Computed properties of Ag3TaS3Se (R3m)

This crystal was modelled from Ag3VS3Se (R3m) by replacing V by Ta.

Method
The geometry is from r2SCAN (our DFT code, 500 eV cutoff) under symmetry constraints. Values from the hybrid HSE06 (VASP) follow a separate relaxation.

Computing times, on virtual CPUs of a shared AMD EPYC server
Method | k-points | One run
r2SCAN (our DFT code) | 5×5×5 | 40 s on 1 CPU
r2SCAN+SOC (our DFT code) | 5×5×5 | 76 s on 2 CPUs
rMS-RPBEl (VASP) | 5×5×5 | not given
r2SCANh+SOC (our DFT code) | 3×3×3 | 2.5 min on 8 CPUs
HSE06 (VASP) | 3×3×3 | not given
One run is the wall time to compute the 8-atom cell from scratch, at fixed geometry with those k-points, plus any analysis of its bands, orbitals and charges, which differs between methods. Semilocal runs correct the energies, forces and stresses of r2SCANh+SOC (our DFT code) and HSE06 (VASP) for a coarse k-mesh, and a single run's time leaves them out.

The formation energy's elemental references include the S8 molecule. For the thermal conductivity, force constants were fitted to randomly displaced supercells, with k-meshes of their own, for the phonons' Boltzmann equation with three-phonon, four-phonon and isotope scattering. The crystal is perfect, ordered and at its 0 K volume, and conduction and scattering by electrons are left out. With r2SCAN or PBEsol, half of about 90 measured crystals came within a fifth and nine in ten within a factor of 2, not counting the softest and most anharmonic, for which no value is given. Heat that tunnels between modes is added, by Wigner's formula. A random alloy can conduct several times less than an ordered one, and tens of times less if its masses differ widely. A learned potential lacks long-range dipole forces, and is typically 10 to 25% from DFT. The HSE06 k-mesh is coarse, which can put its gap about 0.05 eV off.

Structure
The crystal is trigonal (R3m). Its primitive cell in extended XYZ format, in Å:
8
Lattice="4.3774 2.5273 3.444 -4.3774 2.5273 3.444 0 -5.0546 3.444" pbc="T T T"
S 2.485 -1.435 7.845
S 0 2.87 7.845
S -2.485 -1.435 7.845
Ta 0 0 1.747
Se 0 0 4.226
Ag -2.192 1.266 3.463
Ag 0 -2.532 3.463
Ag 2.192 1.266 3.463

Stability
At 0 K, r2SCAN finds no imaginary vibration at the zone centre.

Properties
Property | Method and value
Band gap (eV) | r2SCAN gives 1.99, HSE06 gives 2.64
Formation energy (eV/atom) | r2SCAN gives −0.572, HSE06 gives −0.592
Volume per atom (Å³) | r2SCAN gives 28.58, HSE06 gives 29.51
Mean lattice thermal conductivity at 300 K (W/(m K)) | r2SCAN gives 1.94

In r2SCAN the gap is indirect; the valence edge is mainly S p, Se p and Ag d. PBEsol in our DFT code disagrees on the mean lattice thermal conductivity at 300 K, giving 2.99 W/(m K). LDA in the program VASP disagrees on the volume per atom, giving 25.59 Å³. mBJ in the program VASP has no result, as it failed a test of convergence.